HfZr3Ti4N8 (R3m)

The starting structure is that of TiN (Fm-3m), with 3/8 of the Ti replaced by Zr and 1/8 of the Ti replaced by Hf in one ordered arrangement.

Structure relaxed by r2SCAN in our DFT code. Also run on that structure: the hybrid HSE12s (our DFT code). Relaxed separately: the machine-learned potential PET-OMAD-S and the hybrid HSE06 (our DFT code).

Computing times, on virtual CPUs of a shared AMD EPYC server
Method | k-points | One run
r2SCAN (our DFT code) | 11×11×11 | 2.4 min on 4 CPUs
r2SCAN (VASP) | 11×11×11 | not given
MS-B86bl (VASP) | 11×11×11 | not given
r2SCAN+D3(BJ)-ATM+SOC (our DFT code) | 11×11×11 | 3.8 min on 6 CPUs
HSE12s (our DFT code) | 10×10×10 | 6 min on 16 CPUs
HSE06 (our DFT code) | 10×10×10 | 3.4 min on 16 CPUs
PET-OMAD-S | n/a | under 1 s on 1 CPU
One run is the wall time to compute the 16-atom cell from scratch, at fixed geometry with those k-points, plus any analysis of its bands, orbitals and charges, which differs between methods.

HSE12s tends to make a metal's bands too wide and its moments too large, so a GGA is often nearer to measurement. HSE06 tends to make a metal's bands too wide and its moments too large, so a GGA is often nearer to measurement. HSE12s is a refit of the screened hybrid HSE06, with more exact exchange of half the range. The density of states is a broadened average over interpolated bands, and can be 20% or more from the value at the Fermi level itself.

Method | Formation energy (eV/atom) | Bulk modulus (GPa) | Density of states within 0.4 eV of E_F (states/eV per atom)
r2SCAN | −1.893 | n/a | 0.38
PET-OMAD-S | −1.927 | 249 | n/a
HSE12s | n/a | n/a | 0.32
HSE06 | −1.783 | n/a | 0.31

At 0 K, PET-OMAD-S finds no imaginary vibration in a supercell of 64 atoms.

Trigonal, R3m (No. 160, hexagonal axes), with a = 3.122 Å, c = 61.023 Å
N 3a (0, 0, 0.3091), 3a (0, 0, 0.9334), 3a (0, 0, 0.5606), 3a (0, 0, 0.1884), 3a (0, 0, 0.8162), 3a (0, 0, 0.4382), 3a (0, 0, 0.0660), 3a (0, 0, 0.6882)
Ti 3a (0, 0, 0.2463), 3a (0, 0, 0.8747), 3a (0, 0, 0.5022), 3a (0, 0, 0.7521)
Zr 3a (0, 0, 0.9991), 3a (0, 0, 0.1271), 3a (0, 0, 0.3771)
Hf 3a (0, 0, 0.6214)